Fe2CoPt8 (C2/m)

This crystal was derived from Fe2CoNi8 (C2/m) by replacing Ni by Pt.

How was it computed?
PBEsol: plane-wave DFT (VASP), gave the structure
SevenNet-l3i5: machine-learned potential, relaxed for itself
r2SCAN: meta-GGA DFT (VASP), at the PBEsol geometry

Computing times, on virtual CPUs of a shared Intel Xeon server
Method | k-points | One run
PBEsol (VASP) | 9×6×9 | not given
r2SCAN (VASP) | 9×6×9 | not given
SevenNet-l3i5 | n/a | 1 s on 1 CPU
PBEsol+DMFT (w2dynamics) | 10×6×10 | 16 min on 16 CPUs
One run is the wall time to compute the 11-atom cell from scratch, at fixed geometry with those k-points, plus any analysis of its bands, orbitals and charges, which differs between methods. DMFT's k-points and times are for primitive cells, which can have fewer atoms, and one run covers its bands and all the iterations of its loop.

The density of states is a broadened average over interpolated bands, and can be 20% or more from the value at the Fermi level itself. The spins were started parallel, and another order may lie lower.

Where are the atoms?
Monoclinic, C2/m (No. 12), with a = 13.822 Å, b = 3.833 Å, c = 6.059 Å, β = 104.8°
Fe 4i (0.6357, 0, 0.181)
Co 2a (0, 0, 0)
Pt 4i (0.0882, 0, 0.439), 4i (0.8208, 0, 0.087), 4i (0.2721, 0, 0.366), 4i (0.4571, 0, 0.251)

What does the calculation predict?
Formation energy (eV/atom): PBEsol gives −0.148, SevenNet-l3i5 gives −0.122
Spin moment per atom (μB): PBEsol gives 0.92, r2SCAN gives 0.99
Volume per atom (Å³): PBEsol gives 14.11, SevenNet-l3i5 gives 14.39
Bulk modulus (GPa): SevenNet-l3i5 gives 274
Density of states within 0.4 eV of E_F (states/eV per atom): PBEsol gives 0.92, r2SCAN gives 0.64

It has no band gap in PBEsol, and the states at the Fermi level are mainly Pt d. Dynamical mean-field theory (PBEsol+DMFT in w2dynamics; U = 7.3 eV and J = 0.88 eV on Co d; U = 6.6 eV and J = 0.82 eV on Fe d) describes the paramagnet at 600 K. Such results depend on U and J. The paramagnet is a bad metal, in which d electrons of Fe scatter too strongly to form quasiparticles, so it has no mass enhancement. It has unscreened d moments of up to 2.8 μB.

What is known of its stability?
At 0 K, SevenNet-l3i5 finds it unstable, with imaginary vibration in a supercell of 44 atoms (down to 29i cm⁻¹).